Relaxed structures: TiNbSi4

In TiNbSi4, one Ti atom in 6 was replaced by Mn, Zr or Hf. All runs used one cell of 36 atoms, in which the atoms and the lattice relaxed.

Mn substituting for Ti in TiNbSi4 (F222), 1 in 6, spin-polarized, relaxed in PBEsol:
{"group": "C222", "cell": {"a": 8.568, "b": 14.211, "c": 8.243}, "sites": [["Mn", "2d", 0, 0, 0.5], ["Nb", "4k", 0.25, 0.25, 0.2543], ["Nb", "8l", 0.2496, 0.4168, 0.7511], ["Si", "4i", 0, 0, 0.1543], ["Si", "4j", 0, 0.5, 0.3474], ["Si", "4k", 0.25, 0.25, 0.5888], ["Si", "4k", 0.25, 0.25, 0.9128], ["Si", "8l", 0.0004, 0.3329, 0.1565], ["Si", "8l", 0.0011, 0.1652, 0.6563], ["Si", "8l", 0.2458, 0.0808, 0.4126], ["Si", "8l", 0.2499, 0.083, 0.0906], ["Ti", "2b", 0, 0.5, 0], ["Ti", "4g", 0, 0.1662, 0], ["Ti", "4h", 0, 0.3337, 0.5]]}

Zr substituting for Ti in TiNbSi4 (F222), 1 in 6, relaxed in PBEsol:
{"group": "C222", "cell": {"a": 8.602, "b": 14.434, "c": 8.282}, "sites": [["Nb", "4k", 0.25, 0.25, 0.2478], ["Nb", "8l", 0.2499, 0.0834, 0.75], ["Si", "4i", 0, 0, 0.1528], ["Si", "4j", 0, 0.5, 0.343], ["Si", "4k", 0.25, 0.25, 0.5868], ["Si", "4k", 0.25, 0.25, 0.9109], ["Si", "8l", 0.0005, 0.3338, 0.8443], ["Si", "8l", 0.0005, 0.1697, 0.6582], ["Si", "8l", 0.2446, 0.4146, 0.409], ["Si", "8l", 0.2497, 0.0834, 0.0869], ["Ti", "2b", 0, 0.5, 0], ["Ti", "4g", 0, 0.167, 0], ["Ti", "4h", 0, 0.3332, 0.5], ["Zr", "2d", 0, 0, 0.5]]}

Hf substituting for Ti in TiNbSi4 (F222), 1 in 6, relaxed in PBEsol:
{"group": "C222", "cell": {"a": 8.595, "b": 14.419, "c": 8.276}, "sites": [["Hf", "2d", 0, 0, 0.5], ["Nb", "4k", 0.25, 0.25, 0.248], ["Nb", "8l", 0.2497, 0.0833, 0.7498], ["Si", "4i", 0, 0, 0.1534], ["Si", "4j", 0, 0.5, 0.3432], ["Si", "4k", 0.25, 0.25, 0.5872], ["Si", "4k", 0.25, 0.25, 0.9111], ["Si", "8l", 0.0003, 0.1692, 0.6579], ["Si", "8l", 0.0005, 0.3338, 0.8443], ["Si", "8l", 0.2453, 0.4148, 0.4093], ["Si", "8l", 0.2497, 0.0834, 0.0869], ["Ti", "2b", 0, 0.5, 0], ["Ti", "4g", 0, 0.1669, 0], ["Ti", "4h", 0, 0.3332, 0.5]]}
